Relaxed structures: InGaPAs

Biaxial strain was applied to InGaPAs in the (0001) plane. Positive strain is tensile. The atoms and the rest of the lattice relaxed, so that the only stress is the imposed one.

InGaPAs (P3m1), relaxed in r2SCAN+D3(BJ) (VASP):
{"group": "P3m1", "cell": {"a": 4.054, "c": 13.434}, "sites": [["As", "1c", "2/3", "1/3", 0.3282], ["As", "1c", "2/3", "1/3", 0.7993], ["Ga", "1a", 0, 0, 0.7392], ["Ga", "1c", "2/3", "1/3", 0.5097], ["In", "1a", 0, 0, 0.2515], ["In", "1c", "2/3", "1/3", 0.9951], ["P", "1a", 0, 0, 0.0631], ["P", "1a", 0, 0, 0.5628]]}

InGaPAs (P3m1), +1% biaxial strain in the (0001) plane, relaxed in PBE (VASP):
{"group": "P3m1", "cell": {"a": 4.166, "c": 13.59}, "sites": [["As", "1c", "2/3", "1/3", 0.3266], ["As", "1c", "2/3", "1/3", 0.7994], ["Ga", "1a", 0, 0, 0.7398], ["Ga", "1c", "2/3", "1/3", 0.5102], ["In", "1a", 0, 0, 0.2516], ["In", "1c", "2/3", "1/3", 0.9966], ["P", "1a", 0, 0, 0.0623], ["P", "1a", 0, 0, 0.5625]]}

InGaPAs (P3m1), +1% biaxial strain in the (0001) plane, relaxed in r2SCAN+D3(BJ) (VASP):
{"group": "P3m1", "cell": {"a": 4.095, "c": 13.378}, "sites": [["As", "1c", "2/3", "1/3", 0.3272], ["As", "1c", "2/3", "1/3", 0.7991], ["Ga", "1a", 0, 0, 0.7398], ["Ga", "1c", "2/3", "1/3", 0.5098], ["In", "1a", 0, 0, 0.2521], ["In", "1c", "2/3", "1/3", 0.996], ["P", "1a", 0, 0, 0.0625], ["P", "1a", 0, 0, 0.5625]]}

InGaPAs (P3m1), +2% biaxial strain in the (0001) plane, relaxed in PBE (VASP):
{"group": "P3m1", "cell": {"a": 4.207, "c": 13.531}, "sites": [["As", "1c", "2/3", "1/3", 0.3258], ["As", "1c", "2/3", "1/3", 0.7991], ["Ga", "1a", 0, 0, 0.7403], ["Ga", "1c", "2/3", "1/3", 0.5103], ["In", "1a", 0, 0, 0.2522], ["In", "1c", "2/3", "1/3", 0.9973], ["P", "1a", 0, 0, 0.0618], ["P", "1a", 0, 0, 0.5622]]}

InGaPAs (P3m1), +2% biaxial strain in the (0001) plane, relaxed in r2SCAN+D3(BJ) (VASP):
{"group": "P3m1", "cell": {"a": 4.135, "c": 13.322}, "sites": [["As", "1c", "2/3", "1/3", 0.3263], ["As", "1c", "2/3", "1/3", 0.7988], ["Ga", "1a", 0, 0, 0.7403], ["Ga", "1c", "2/3", "1/3", 0.5099], ["In", "1a", 0, 0, 0.2527], ["In", "1c", "2/3", "1/3", 0.9968], ["P", "1a", 0, 0, 0.062], ["P", "1a", 0, 0, 0.5621]]}

InGaPAs (P3m1), +3% biaxial strain in the (0001) plane, relaxed in PBE (VASP):
{"group": "P3m1", "cell": {"a": 4.248, "c": 13.476}, "sites": [["As", "1c", "2/3", "1/3", 0.3249], ["As", "1c", "2/3", "1/3", 0.7989], ["Ga", "1a", 0, 0, 0.7407], ["Ga", "1c", "2/3", "1/3", 0.5104], ["In", "1a", 0, 0, 0.2528], ["In", "1c", "2/3", "1/3", 0.9981], ["P", "1a", 0, 0, 0.0614], ["P", "1a", 0, 0, 0.5619]]}

InGaPAs (P3m1), +3% biaxial strain in the (0001) plane, relaxed in r2SCAN+D3(BJ) (VASP):
{"group": "P3m1", "cell": {"a": 4.176, "c": 13.269}, "sites": [["As", "1c", "2/3", "1/3", 0.3254], ["As", "1c", "2/3", "1/3", 0.7986], ["Ga", "1a", 0, 0, 0.7408], ["Ga", "1c", "2/3", "1/3", 0.51], ["In", "1a", 0, 0, 0.2533], ["In", "1c", "2/3", "1/3", 0.9976], ["P", "1a", 0, 0, 0.0615], ["P", "1a", 0, 0, 0.5618]]}

InGaPAs (P3m1), +3% biaxial strain in the (0001) plane, other dimensions held, relaxed in PBE (VASP):
{"group": "P3m1", "cell": {"a": 4.248, "c": 13.646}, "sites": [["As", "1c", "2/3", "1/3", 0.3253], ["As", "1c", "2/3", "1/3", 0.7994], ["Ga", "1a", 0, 0, 0.7403], ["Ga", "1c", "2/3", "1/3", 0.5098], ["In", "1a", 0, 0, 0.2523], ["In", "1c", "2/3", "1/3", 0.9977], ["P", "1a", 0, 0, 0.0619], ["P", "1a", 0, 0, 0.5624]]}

InGaPAs (P3m1), +3% biaxial strain in the (0001) plane, other dimensions held, relaxed in r2SCAN+D3(BJ) (VASP):
{"group": "P3m1", "cell": {"a": 4.176, "c": 13.434}, "sites": [["As", "1c", "2/3", "1/3", 0.3259], ["As", "1c", "2/3", "1/3", 0.7989], ["Ga", "1a", 0, 0, 0.7402], ["Ga", "1c", "2/3", "1/3", 0.5097], ["In", "1a", 0, 0, 0.2529], ["In", "1c", "2/3", "1/3", 0.9971], ["P", "1a", 0, 0, 0.062], ["P", "1a", 0, 0, 0.5622]]}
